Magnetic moments of SrFe3Ni6As5 (P63/mmc)

The starting structure is that of BaNi9As5 (P63/mmc), with the Ni on one of its sites replaced by Fe, and Ba replaced by Sr.

VASP relaxed the atoms and the lattice in PBE, with PBE PAW potentials (Fe_pv, Ni_pv, As, Sr_sv), a 520 eV cutoff, Gaussian smearing of 0.1 eV and 5×5×3 k-points along the computed cell's own vectors. The spins are collinear and spin–orbit coupling is left out, so no moment has an orbital part. An atom's moment is the part within a sphere round it, so the atoms' moments needn't add up to the cell's.

Computing times, on virtual CPUs of a shared Intel Xeon server
Method | k-points | Work | Runs | Total CPU time
PBE (VASP) | 5×5×3 | 1 cell of 30 atoms, relaxed | 3 | 3.5 h
A total includes any relaxation, mostly from another method's geometry, and further runs for band edges, spin states, other properties or references, whose cells and meshes can differ.

The PBE formation energy is against the pure elements, each relaxed by the same method, and has no fitted corrections. In a test on known compounds, such values lay typically 0.05 eV per atom from measured enthalpies, and over 0.18 in one case of ten. It doesn't show whether the crystal is stable against other compounds.

Property | Method and value
Net spin moment of the 30-atom cell | PBE gives 1.97 μB
Formation energy | PBE gives −0.345 eV/atom
Volume | PBE gives 14.50 Å³ per atom

In PBE the state given has parallel spins, and no gap or one of under 0.1 eV. Its spins started with sizes of 3 μB on Fe and 1.5 μB on Ni. The crystal was relaxed from a start with parallel spins. No other order was tried, so the true one is left open. The relaxation kept the symmetry of the atoms and their starting spins. Any distortions of under 0.02 Å were then averaged out.

The crystal is hexagonal, P63/mmc (No. 194), with a = 6.988 Å, c = 10.285 Å. These and the sites are of the conventional cell, and the computed one has 30 atoms.

Element | Site | Position | Spin moment in PBE (μB)
Fe | 6h | 0.2064, 0.4129, 1/4 | 0.33
Ni | 12k | 0.5408, 0.0817, 0.1152 | 0.02
As | 6h | 0.3121, 0.1561, 1/4 | −0.02
As | 4f | 1/3, 2/3, 0.0685 | 0.00
Sr | 2a | 0, 0, 0 | −0.01